Relaxed structures: KCuS

In KCuS, every Cu atom was replaced by Na, In or Au. Each began in the structure of KCuS, and the atoms and the lattice relaxed within its symmetry.

KCuS (Pnma), relaxed in r2SCAN:
{"group": "Pnma", "cell": {"a": 10.77, "b": 5.243, "c": 6.247}, "sites": [["Cu", "4a", 0, 0, 0], ["K", "4c", 0.1537, 0.25, 0.4814], ["S", "4c", 0.0889, 0.75, 0.2236]]}

KCuS (Pnma), relaxed in r2SCAN+SOC:
{"group": "Pnma", "cell": {"a": 10.767, "b": 5.243, "c": 6.249}, "sites": [["Cu", "4a", 0, 0, 0], ["K", "4c", 0.1538, 0.25, 0.4813], ["S", "4c", 0.0888, 0.75, 0.2236]]}

KNaS (Pnma), unstable to distortion according to a learned potential, relaxed in r2SCAN:
{"group": "Pnma", "cell": {"a": 10.178, "b": 6.026, "c": 6.719}, "sites": [["K", "4c", 0.1412, 0.25, 0.482], ["Na", "4a", 0, 0, 0], ["S", "4c", 0.1171, 0.75, 0.2641]]}

KNaS (Pnma), unstable to distortion according to a learned potential, relaxed in PBEsol:
{"group": "Pnma", "cell": {"a": 10.034, "b": 6.001, "c": 6.647}, "sites": [["K", "4c", 0.141, 0.25, 0.4821], ["Na", "4a", 0, 0, 0], ["S", "4c", 0.1189, 0.75, 0.2673]]}

KNaS (Pnma), unstable to distortion according to a learned potential, relaxed in r2SCAN+SOC:
{"group": "Pnma", "cell": {"a": 10.179, "b": 6.025, "c": 6.719}, "sites": [["K", "4c", 0.1412, 0.25, 0.482], ["Na", "4a", 0, 0, 0], ["S", "4c", 0.1171, 0.75, 0.2641]]}

KNaS (Pnma), unstable to distortion according to a learned potential, relaxed in HSE06:
{"group": "Pnma", "cell": {"a": 10.283, "b": 6.022, "c": 6.786}, "sites": [["K", "4c", 0.1414, 0.25, 0.4871], ["Na", "4a", 0, 0, 0], ["S", "4c", 0.1145, 0.75, 0.2604]]}

KInS (Pnma), unstable to distortion according to a learned potential, relaxed in PBEsol:
{"group": "Pnma", "cell": {"a": 7.831, "b": 5.59, "c": 7.294}, "sites": [["In", "4a", 0, 0, 0], ["K", "4c", 0.0874, 0.25, 0.4308], ["S", "4c", 0.221, 0.75, 0.2913]]}

KInS (Pnma), unstable to distortion according to a learned potential, relaxed in r2SCAN+SOC:
{"group": "Pnma", "cell": {"a": 7.935, "b": 5.57, "c": 7.428}, "sites": [["In", "4a", 0, 0, 0], ["K", "4c", 0.0844, 0.25, 0.4308], ["S", "4c", 0.2228, 0.75, 0.2895]]}

KInS (Pnma), unstable to distortion according to a learned potential, relaxed in HSE06:
{"group": "Pnma", "cell": {"a": 7.995, "b": 5.571, "c": 7.426}, "sites": [["In", "4a", 0, 0, 0], ["K", "4c", 0.0874, 0.25, 0.4338], ["S", "4c", 0.2213, 0.75, 0.2914]]}

KAuS (Pnma), relaxed in r2SCAN:
{"group": "Pnma", "cell": {"a": 10.423, "b": 6.059, "c": 5.895}, "sites": [["Au", "4a", 0, 0, 0], ["K", "4c", 0.1586, 0.25, 0.4476], ["S", "4c", 0.0932, 0.75, 0.2508]]}

KAuS (Pnma), relaxed in PBEsol:
{"group": "Pnma", "cell": {"a": 10.402, "b": 5.924, "c": 5.949}, "sites": [["Au", "4a", 0, 0, 0], ["K", "4c", 0.1559, 0.25, 0.455], ["S", "4c", 0.095, 0.75, 0.2487]]}

KAuS (Pnma), relaxed in r2SCAN+SOC:
{"group": "Pnma", "cell": {"a": 10.409, "b": 6.018, "c": 5.928}, "sites": [["Au", "4a", 0, 0, 0], ["K", "4c", 0.1593, 0.25, 0.4477], ["S", "4c", 0.0924, 0.75, 0.2507]]}

KAuS (Pnma), relaxed in HSE06:
{"group": "Pnma", "cell": {"a": 10.6, "b": 6.106, "c": 6.04}, "sites": [["Au", "4a", 0, 0, 0], ["K", "4c", 0.1519, 0.25, 0.4592], ["S", "4c", 0.0948, 0.75, 0.2379]]}

KNaS (Pnma), held on the lattice of KCuS, relaxed in r2SCAN:
{"group": "Pnma", "cell": {"a": 10.774, "b": 5.245, "c": 6.243}, "sites": [["K", "4c", 0.1497, 0.25, 0.5124], ["Na", "4a", 0, 0, 0], ["S", "4c", 0.1177, 0.75, 0.2828]]}

KNaS (Pnma), held on the lattice of KCuS, relaxed in PBEsol:
{"group": "Pnma", "cell": {"a": 10.664, "b": 5.2, "c": 6.215}, "sites": [["K", "4c", 0.1498, 0.25, 0.5127], ["Na", "4a", 0, 0, 0], ["S", "4c", 0.1185, 0.75, 0.2854]]}

KNaS (Pnma), held on the lattice of KCuS, relaxed in r2SCAN+SOC:
{"group": "Pnma", "cell": {"a": 10.77, "b": 5.245, "c": 6.245}, "sites": [["K", "4c", 0.1497, 0.25, 0.5123], ["Na", "4a", 0, 0, 0], ["S", "4c", 0.1178, 0.75, 0.2827]]}

KNaS (Pnma), held on the lattice of KCuS, relaxed in HSE06:
{"group": "Pnma", "cell": {"a": 10.752, "b": 5.373, "c": 6.296}, "sites": [["K", "4c", 0.1492, 0.25, 0.5052], ["Na", "4a", 0, 0, 0], ["S", "4c", 0.1169, 0.75, 0.279]]}
